Ba2FeRu3As4 (C222)

Ba2FeRu3As4 was modelled from BaCo2As2 (I4/mmm) by replacing Co by Ru, then replacing 25% of the Ru by Fe in an ordered pattern.

Method
Our DFT code relaxed the cell in PBEsol, with our DFT code's soft PAW datasets, plane waves to 420 eV, Gaussian smearing of 0.1 eV. A copy was also relaxed with the hybrid HSE06 (our DFT code) and the machine-learned potential SevenNet-0.

Computing times, on virtual CPUs of a shared AMD EPYC server
Method | k-points | One run
PBEsol (our DFT code) | 6×5×6 | 91 s on 1 CPU
r2SCAN (our DFT code) | 6×5×6 | 65 s on 1 CPU
r2SCAN-L (VASP) | 6×5×6 | not given
HSE06 (our DFT code) | 6×5×6 | 87 s on 8 CPUs
HSE06 (VASP) | 6×6×6 | not given
SevenNet-0 | n/a | under 1 s on 1 CPU
PBEsol+DMFT (w2dynamics) | 6×6×6 | not given
One run is the wall time to compute the 10-atom cell from scratch, at fixed geometry with those k-points, plus any analysis of its bands, orbitals and charges, which differs between methods. HSE06 (VASP) takes its exact exchange from every second k-point along each axis. DMFT's k-points and times are for primitive cells, which can have fewer atoms, and one run covers its bands and all the iterations of its loop.

The properties listed below are for a state with no moment on Fe. HSE06 tends to make a metal's bands too wide and its moments too large, so a GGA is often nearer to measurement. The density of states is a broadened average over interpolated bands, and can be 20% or more from the value at the Fermi level itself.

Structure
data_Ba2FeRu3As4
_symmetry_space_group_name_H-M 'C222'
_symmetry_Int_Tables_number 21
_cell_length_a 5.783
_cell_length_b 12.125
_cell_length_c 5.777
_cell_angle_alpha 90
_cell_angle_beta 90
_cell_angle_gamma 90
loop_
_atom_site_label
_atom_site_fract_x
_atom_site_fract_y
_atom_site_fract_z
Fe1 0 0 0.5
Ru1 0 0.5 0
Ru2 0 0.5 0.5
Ru3 0 0 0
As1 0.2429 0.1009 0.2574
Ba1 0.25 0.75 0.2465

Properties
Formation energy (eV/atom): PBEsol gives −0.662, HSE06 gives −0.644, SevenNet-0 gives −0.645
Volume per atom (Å³): PBEsol gives 20.26, HSE06 gives 20.66, SevenNet-0 gives 21.18
Bulk modulus (GPa): SevenNet-0 gives 61
Density of states within 0.4 eV of E_F (states/eV per atom): PBEsol gives 0.50, HSE06 gives 0.27
Shear modulus (GPa): SevenNet-0 gives 22
Debye temperature from elasticity (K): SevenNet-0 gives 210

It has no band gap in PBEsol, and the states at the Fermi level are mainly Ru d, Fe d and As p. It has none in HSE06 either. r2SCAN in our DFT code disagrees on the Debye temperature from elasticity, giving 286 K. Dynamical mean-field theory (PBEsol+DMFT in w2dynamics; U = 6.6 eV and J = 0.82 eV on Fe d; U = 4.7 eV and J = 0.62 eV on Ru d; a static U of 2 eV on As p) describes the paramagnet at 600 K. Such results depend on U and J, and some true Mott insulators stay metals. The paramagnet is a Fermi liquid. It has a mass enhancement of 1.3 and no large unscreened d moment.

Stability
At 0 K, PBEsol finds no imaginary vibration at the zone centre. Its PBEsol energy of mixing from BaRu2As2 and BaFe2As2 in the I4/mmm structure is +14 meV/atom.